Relaxed structures: Nb4MoN5

Hydrostatic pressure was applied to Nb4MoN5. The atoms and the lattice relaxed at each pressure.

Nb4MoN5 (R-3m), unstable to distortion according to a learned potential, relaxed in PBEsol:
{"group": "R-3m", "cell": {"a": 3.097, "c": 37.472}, "sites": [["Mo", "3b", 0, 0, 0.5], ["N", "3a", 0, 0, 0], ["N", "6c", 0, 0, 0.1992], ["N", "6c", 0, 0, 0.4012], ["Nb", "6c", 0, 0, 0.1007], ["Nb", "6c", 0, 0, 0.2991]]}

Nb4MoN5 (R-3m), at 5 GPa, relaxed in PBEsol:
{"group": "R-3m", "cell": {"a": 3.083, "c": 37.293}, "sites": [["Mo", "3b", 0, 0, 0.5], ["N", "3a", 0, 0, 0], ["N", "6c", 0, 0, 0.1991], ["N", "6c", 0, 0, 0.4011], ["Nb", "6c", 0, 0, 0.1007], ["Nb", "6c", 0, 0, 0.2991]]}

Nb4MoN5 (R-3m), at 10 GPa, relaxed in PBEsol:
{"group": "R-3m", "cell": {"a": 3.069, "c": 37.124}, "sites": [["Mo", "3b", 0, 0, 0.5], ["N", "3a", 0, 0, 0], ["N", "6c", 0, 0, 0.1991], ["N", "6c", 0, 0, 0.4011], ["Nb", "6c", 0, 0, 0.1007], ["Nb", "6c", 0, 0, 0.2992]]}

Nb4MoN5 (R-3m), at 20 GPa, relaxed in PBEsol:
{"group": "R-3m", "cell": {"a": 3.043, "c": 36.815}, "sites": [["Mo", "3b", 0, 0, 0.5], ["N", "3a", 0, 0, 0], ["N", "6c", 0, 0, 0.1991], ["N", "6c", 0, 0, 0.4011], ["Nb", "6c", 0, 0, 0.1007], ["Nb", "6c", 0, 0, 0.2992]]}
